Relaxed structures: WMoPt3Al7

Biaxial strain was applied to WMoPt3Al7 in the (11-20) plane. Positive strain is tensile. The atoms and the rest of the lattice relaxed, so that the only stress is the imposed one.

WMoPt3Al7 (P312), -1.5% biaxial strain in the (11-20) plane, relaxed in r2SCAN (VASP):
{"group": "C2", "cell": {"a": 5.021, "b": 8.432, "c": 8.363, "beta": 90.01}, "sites": [["Al", "2a", 0, 0.0011, 0], ["Al", "4c", 0.1628, 0.4987, 0.251], ["Al", "4c", 0.1742, 0.1705, 0.2529], ["Al", "4c", 0.1757, 0.8307, 0.2514], ["Mo", "2a", 0, 0.6675, 0], ["Pt", "2a", 0, 0.3298, 0], ["Pt", "2b", 0, 0.0012, 0.5], ["Pt", "2b", 0, 0.6668, 0.5], ["W", "2b", 0, 0.3338, 0.5]]}

WMoPt3Al7 (P312), -1.5% biaxial strain in the (11-20) plane, relaxed in PBE (VASP):
{"group": "C2", "cell": {"a": 5.06, "b": 8.493, "c": 8.423, "beta": 90.03}, "sites": [["Al", "2a", 0, 0.001, 0], ["Al", "4c", 0.1615, 0.499, 0.2506], ["Al", "4c", 0.1746, 0.1707, 0.2526], ["Al", "4c", 0.1752, 0.8303, 0.2512], ["Mo", "2a", 0, 0.6676, 0], ["Pt", "2a", 0, 0.3293, 0], ["Pt", "2b", 0, 0.0013, 0.5], ["Pt", "2b", 0, 0.667, 0.5], ["W", "2b", 0, 0.3339, 0.5]]}

WMoPt3Al7 (P312), -3% biaxial strain in the (11-20) plane, relaxed in r2SCAN (VASP):
{"group": "C2", "cell": {"a": 5.111, "b": 8.303, "c": 8.236, "beta": 90.04}, "sites": [["Al", "2a", 0, 0.0017, 0], ["Al", "4c", 0.1658, 0.4982, 0.2495], ["Al", "4c", 0.1795, 0.1703, 0.2535], ["Al", "4c", 0.1799, 0.8314, 0.2506], ["Mo", "2a", 0, 0.6697, 0], ["Pt", "2a", 0, 0.3253, 0], ["Pt", "2b", 0, 0.0021, 0.5], ["Pt", "2b", 0, 0.6672, 0.5], ["W", "2b", 0, 0.3343, 0.5]]}

WMoPt3Al7 (P312), -3% biaxial strain in the (11-20) plane, relaxed in PBE (VASP):
{"group": "C2", "cell": {"a": 5.155, "b": 8.364, "c": 8.295, "beta": 90.07}, "sites": [["Al", "2a", 0, 0.0014, 0], ["Al", "4c", 0.1638, 0.4985, 0.2492], ["Al", "4c", 0.1792, 0.8311, 0.2506], ["Al", "4c", 0.1798, 0.1706, 0.2534], ["Mo", "2a", 0, 0.67, 0], ["Pt", "2a", 0, 0.3243, 0], ["Pt", "2b", 0, 0.0022, 0.5], ["Pt", "2b", 0, 0.6676, 0.5], ["W", "2b", 0, 0.3344, 0.5]]}

WMoPt3Al7 (P312), -4.5% biaxial strain in the (11-20) plane, relaxed in r2SCAN (VASP):
{"group": "C2", "cell": {"a": 5.203, "b": 8.175, "c": 8.108, "beta": 90.05}, "sites": [["Al", "2a", 0, 0.0017, 0], ["Al", "4c", 0.1685, 0.4979, 0.2485], ["Al", "4c", 0.1841, 0.8321, 0.2501], ["Al", "4c", 0.1851, 0.1701, 0.2542], ["Mo", "2a", 0, 0.6718, 0], ["Pt", "2a", 0, 0.3212, 0], ["Pt", "2b", 0, 0.0028, 0.5], ["Pt", "2b", 0, 0.6676, 0.5], ["W", "2b", 0, 0.3346, 0.5]]}

WMoPt3Al7 (P312), -4.5% biaxial strain in the (11-20) plane, relaxed in PBE (VASP):
{"group": "C2", "cell": {"a": 5.251, "b": 8.234, "c": 8.167, "beta": 90.1}, "sites": [["Al", "2a", 0, 0.0012, 0], ["Al", "4c", 0.1662, 0.4982, 0.2483], ["Al", "4c", 0.1834, 0.8318, 0.2501], ["Al", "4c", 0.1854, 0.1704, 0.2541], ["Mo", "2a", 0, 0.6721, 0], ["Pt", "2a", 0, 0.32, 0], ["Pt", "2b", 0, 0.0029, 0.5], ["Pt", "2b", 0, 0.6682, 0.5], ["W", "2b", 0, 0.3349, 0.5]]}

WMoPt3Al7 (P312), -4.5% biaxial strain in the (11-20) plane, other dimensions held, relaxed in r2SCAN (VASP):
{"group": "C2", "cell": {"a": 4.942, "b": 8.175, "c": 8.108, "beta": 90.0}, "sites": [["Al", "2a", 0, 0.0012, 0], ["Al", "4c", 0.1684, 0.4984, 0.2496], ["Al", "4c", 0.1767, 0.1694, 0.2521], ["Al", "4c", 0.1778, 0.8321, 0.2501], ["Mo", "2a", 0, 0.6683, 0], ["Pt", "2a", 0, 0.3284, 0], ["Pt", "2b", 0, 0.0014, 0.5], ["Pt", "2b", 0, 0.6669, 0.5], ["W", "2b", 0, 0.334, 0.5]]}

WMoPt3Al7 (P312), -4.5% biaxial strain in the (11-20) plane, other dimensions held, relaxed in PBE (VASP):
{"group": "C2", "cell": {"a": 4.978, "b": 8.234, "c": 8.167, "beta": 90.0}, "sites": [["Al", "2a", 0, 0.001, 0], ["Al", "4c", 0.1671, 0.4987, 0.2493], ["Al", "4c", 0.1768, 0.1695, 0.2518], ["Al", "4c", 0.1771, 0.8318, 0.2499], ["Mo", "2a", 0, 0.6684, 0], ["Pt", "2a", 0, 0.328, 0], ["Pt", "2b", 0, 0.0015, 0.5], ["Pt", "2b", 0, 0.6671, 0.5], ["W", "2b", 0, 0.3341, 0.5]]}
